Relaxed structures: Ta4CrFe3

One point defect at a time was put into Ta4CrFe3: Fe vacancy (site 1 of 2); Ta vacancy (next to 8 Fe); C interstitial. The perfect cell has 32 atoms. Its lattice was held, and the atoms relaxed.

Ta4CrFe3 (P4/mmm), spin-polarized, relaxed in r2SCAN:
{"group": "P4/mmm", "cell": {"a": 3.062, "c": 12.305}, "sites": [["Cr", "1c", 0.5, 0.5, 0], ["Fe", "1d", 0.5, 0.5, 0.5], ["Fe", "2h", 0.5, 0.5, 0.2499], ["Ta", "2g", 0, 0, 0.1252], ["Ta", "2g", 0, 0, 0.375]]}

Ta4CrFe3 (P4/mmm), spin-polarized, relaxed in r2SCAN+rVV10:
{"group": "P4/mmm", "cell": {"a": 3.056, "c": 12.265}, "sites": [["Cr", "1c", 0.5, 0.5, 0], ["Fe", "1d", 0.5, 0.5, 0.5], ["Fe", "2h", 0.5, 0.5, 0.2499], ["Ta", "2g", 0, 0, 0.1252], ["Ta", "2g", 0, 0, 0.375]]}

A neutral Fe vacancy (site 1 of 2) in Ta4CrFe3 (P4/mmm), 32-atom cell, spin-polarized, relaxed in r2SCAN:
{"group": "I4/mmm", "cell": {"a": 6.123, "c": 24.609}, "sites": [["Cr", "4d", 0, 0.5, 0.25], ["Cr", "4e", 0, 0, 0.2503], ["Fe", "2a", 0, 0, 0], ["Fe", "4c", 0, 0.5, 0], ["Fe", "4e", 0, 0, 0.1235], ["Fe", "4e", 0, 0, 0.3763], ["Fe", "8g", 0, 0.5, 0.1243], ["Ta", "16m", 0.2472, 0.2472, 0.4386], ["Ta", "16m", 0.2498, 0.2498, 0.1872]]}

A neutral Fe vacancy (site 1 of 2) in Ta4CrFe3 (P4/mmm), 32-atom cell, spin-polarized, relaxed in PBEsol:
{"group": "I4/mmm", "cell": {"a": 6.077, "c": 24.175}, "sites": [["Cr", "4d", 0, 0.5, 0.25], ["Cr", "4e", 0, 0, 0.25], ["Fe", "2a", 0, 0, 0], ["Fe", "4c", 0, 0.5, 0], ["Fe", "4e", 0, 0, 0.1214], ["Fe", "4e", 0, 0, 0.3767], ["Fe", "8g", 0, 0.5, 0.1231], ["Ta", "16m", 0.2463, 0.2463, 0.4388], ["Ta", "16m", 0.2496, 0.2496, 0.1873]]}

A neutral Fe vacancy (site 1 of 2) in Ta4CrFe3 (P4/mmm), 32-atom cell, spin-polarized, relaxed in r2SCAN+rVV10:
{"group": "I4/mmm", "cell": {"a": 6.113, "c": 24.529}, "sites": [["Cr", "4d", 0, 0.5, 0.25], ["Cr", "4e", 0, 0, 0.2503], ["Fe", "2a", 0, 0, 0], ["Fe", "4c", 0, 0.5, 0], ["Fe", "4e", 0, 0, 0.1234], ["Fe", "4e", 0, 0, 0.3763], ["Fe", "8g", 0, 0.5, 0.1242], ["Ta", "16m", 0.2471, 0.2471, 0.4386], ["Ta", "16m", 0.2498, 0.2498, 0.1872]]}

A neutral Ta vacancy (next to 8 Fe) in Ta4CrFe3 (P4/mmm), 32-atom cell, spin-polarized, relaxed in r2SCAN:
{"group": "I4mm", "cell": {"a": 6.123, "c": 24.609}, "sites": [["Cr", "8c", 0.2499, 0.2499, 0.0008], ["Fe", "8c", 0.2432, 0.2432, 0.2477], ["Fe", "8c", 0.2496, 0.2496, 0.8752], ["Fe", "8c", 0.2496, 0.2496, 0.1256], ["Ta", "2a", 0, 0, 0.0647], ["Ta", "2a", 0, 0, 0.3119], ["Ta", "2a", 0, 0, 0.437], ["Ta", "2a", 0, 0, 0.5625], ["Ta", "2a", 0, 0, 0.6881], ["Ta", "2a", 0, 0, 0.8135], ["Ta", "2a", 0, 0, 0.9385], ["Ta", "4b", 0, 0.5, 0.0629], ["Ta", "4b", 0, 0.5, 0.1868], ["Ta", "4b", 0, 0.5, 0.3122], ["Ta", "4b", 0, 0.5, 0.4377]]}

A neutral Ta vacancy (next to 8 Fe) in Ta4CrFe3 (P4/mmm), 32-atom cell, spin-polarized, relaxed in PBEsol:
{"group": "I4mm", "cell": {"a": 6.077, "c": 24.175}, "sites": [["Cr", "8c", 0.2493, 0.2493, 0.0006], ["Fe", "8c", 0.2464, 0.2464, 0.7499], ["Fe", "8c", 0.2482, 0.2482, 0.3724], ["Fe", "8c", 0.2484, 0.2484, 0.6277], ["Ta", "2a", 0, 0, 0.0672], ["Ta", "2a", 0, 0, 0.3066], ["Ta", "2a", 0, 0, 0.4364], ["Ta", "2a", 0, 0, 0.5629], ["Ta", "2a", 0, 0, 0.6869], ["Ta", "2a", 0, 0, 0.8117], ["Ta", "2a", 0, 0, 0.9386], ["Ta", "4b", 0, 0.5, 0.0632], ["Ta", "4b", 0, 0.5, 0.1876], ["Ta", "4b", 0, 0.5, 0.3113], ["Ta", "4b", 0, 0.5, 0.4377]]}

A neutral Ta vacancy (next to 8 Fe) in Ta4CrFe3 (P4/mmm), 32-atom cell, spin-polarized, relaxed in r2SCAN+rVV10:
{"group": "I4mm", "cell": {"a": 6.113, "c": 24.529}, "sites": [["Cr", "8c", 0.2498, 0.2498, 0.0008], ["Fe", "8c", 0.2429, 0.2429, 0.2476], ["Fe", "8c", 0.2496, 0.2496, 0.8752], ["Fe", "8c", 0.2499, 0.2499, 0.1257], ["Ta", "2a", 0, 0, 0.0651], ["Ta", "2a", 0, 0, 0.3118], ["Ta", "2a", 0, 0, 0.437], ["Ta", "2a", 0, 0, 0.5627], ["Ta", "2a", 0, 0, 0.6882], ["Ta", "2a", 0, 0, 0.8134], ["Ta", "2a", 0, 0, 0.9385], ["Ta", "4b", 0, 0.5, 0.063], ["Ta", "4b", 0, 0.5, 0.1867], ["Ta", "4b", 0, 0.5, 0.3121], ["Ta", "4b", 0, 0.5, 0.4377]]}

A neutral C interstitial in Ta4CrFe3 (P4/mmm), 32-atom cell, spin-polarized, relaxed in r2SCAN:
{"group": "I4mm", "cell": {"a": 6.123, "c": 24.609}, "sites": [["C", "2a", 0, 0, 0.0579], ["Cr", "2a", 0, 0, 0.247], ["Cr", "2a", 0, 0, 0.7474], ["Cr", "4b", 0, 0.5, 0.2474], ["Fe", "2a", 0, 0, 0.1329], ["Fe", "2a", 0, 0, 0.37], ["Fe", "2a", 0, 0, 0.4944], ["Fe", "2a", 0, 0, 0.6224], ["Fe", "2a", 0, 0, 0.8706], ["Fe", "2a", 0, 0, 0.983], ["Fe", "4b", 0, 0.5, 0.1229], ["Fe", "4b", 0, 0.5, 0.3711], ["Fe", "4b", 0, 0.5, 0.494], ["Ta", "8c", 0.2475, 0.2475, 0.685], ["Ta", "8c", 0.2479, 0.2479, 0.4323], ["Ta", "8c", 0.2496, 0.2496, 0.0584], ["Ta", "8c", 0.2499, 0.2499, 0.8092]]}

A neutral C interstitial in Ta4CrFe3 (P4/mmm), 32-atom cell, spin-polarized, relaxed in PBEsol:
{"group": "I4mm", "cell": {"a": 6.077, "c": 24.175}, "sites": [["C", "2a", 0, 0, 0.0577], ["Cr", "2a", 0, 0, 0.2493], ["Cr", "2a", 0, 0, 0.7469], ["Cr", "4b", 0, 0.5, 0.2469], ["Fe", "2a", 0, 0, 0.1342], ["Fe", "2a", 0, 0, 0.3725], ["Fe", "2a", 0, 0, 0.4956], ["Fe", "2a", 0, 0, 0.6201], ["Fe", "2a", 0, 0, 0.8701], ["Fe", "2a", 0, 0, 0.9813], ["Fe", "4b", 0, 0.5, 0.122], ["Fe", "4b", 0, 0.5, 0.372], ["Fe", "4b", 0, 0.5, 0.4935], ["Ta", "8c", 0.2482, 0.2482, 0.0586], ["Ta", "8c", 0.2484, 0.2484, 0.4328], ["Ta", "8c", 0.2488, 0.2488, 0.6848], ["Ta", "8c", 0.2498, 0.2498, 0.8085]]}

A neutral C interstitial in Ta4CrFe3 (P4/mmm), 32-atom cell, spin-polarized, relaxed in r2SCAN+rVV10:
{"group": "I4mm", "cell": {"a": 6.113, "c": 24.529}, "sites": [["C", "2a", 0, 0, 0.0579], ["Cr", "2a", 0, 0, 0.247], ["Cr", "2a", 0, 0, 0.7474], ["Cr", "4b", 0, 0.5, 0.2474], ["Fe", "2a", 0, 0, 0.1329], ["Fe", "2a", 0, 0, 0.37], ["Fe", "2a", 0, 0, 0.4944], ["Fe", "2a", 0, 0, 0.6223], ["Fe", "2a", 0, 0, 0.8706], ["Fe", "2a", 0, 0, 0.9829], ["Fe", "4b", 0, 0.5, 0.1229], ["Fe", "4b", 0, 0.5, 0.3711], ["Fe", "4b", 0, 0.5, 0.494], ["Ta", "8c", 0.2475, 0.2475, 0.685], ["Ta", "8c", 0.2478, 0.2478, 0.4323], ["Ta", "8c", 0.2497, 0.2497, 0.0584], ["Ta", "8c", 0.2498, 0.2498, 0.8092]]}
